Relaxed structures: Na2Zn2SiSe

Biaxial strain was applied to Na2Zn2SiSe in the (001) plane. Positive strain is tensile. Indices refer to the conventional cell of the ordered crystal (P4mm). The atoms and the rest of the lattice relaxed, so that the only stress is the imposed one.

Na2Zn2SiSe (P4mm), -3% biaxial strain in the (001) plane, relaxed in PBEsol (VASP):
{"group": "P4mm", "cell": {"a": 4.035, "c": 7.215}, "sites": [["Na", "1a", 0, 0, 0.6489], ["Na", "1b", 0.5, 0.5, 0.3532], ["Se", "1a", 0, 0, 0.2404], ["Si", "1b", 0.5, 0.5, 0.7974], ["Zn", "2c", 0, 0.5, 0.9801]]}

Na2Zn2SiSe (P4mm), -1.5% biaxial strain in the (001) plane, relaxed in PBEsol (VASP):
{"group": "P4mm", "cell": {"a": 4.097, "c": 7.133}, "sites": [["Na", "1a", 0, 0, 0.6501], ["Na", "1b", 0.5, 0.5, 0.3513], ["Se", "1a", 0, 0, 0.24], ["Si", "1b", 0.5, 0.5, 0.7992], ["Zn", "2c", 0, 0.5, 0.9797]]}

Na2Zn2SiSe (P4mm), +1.5% biaxial strain in the (001) plane, relaxed in PBEsol (VASP):
{"group": "P4mm", "cell": {"a": 4.222, "c": 6.998}, "sites": [["Na", "1a", 0, 0, 0.6516], ["Na", "1b", 0.5, 0.5, 0.3486], ["Se", "1a", 0, 0, 0.2384], ["Si", "1b", 0.5, 0.5, 0.8027], ["Zn", "2c", 0, 0.5, 0.9794]]}

Na2Zn2SiSe (P4mm), +3% biaxial strain in the (001) plane, relaxed in PBEsol (VASP):
{"group": "P4mm", "cell": {"a": 4.285, "c": 6.927}, "sites": [["Na", "1a", 0, 0, 0.6523], ["Na", "1b", 0.5, 0.5, 0.3475], ["Se", "1a", 0, 0, 0.2369], ["Si", "1b", 0.5, 0.5, 0.8046], ["Zn", "2c", 0, 0.5, 0.9794]]}

Na2Zn2SiSe (P4mm), +3% biaxial strain in the (001) plane, other dimensions held, relaxed in PBEsol (VASP):
{"group": "P4mm", "cell": {"a": 4.285, "c": 7.067}, "sites": [["Na", "1a", 0, 0, 0.6512], ["Na", "1b", 0.5, 0.5, 0.3459], ["Se", "1a", 0, 0, 0.2362], ["Si", "1b", 0.5, 0.5, 0.8074], ["Zn", "2c", 0, 0.5, 0.9797]]}
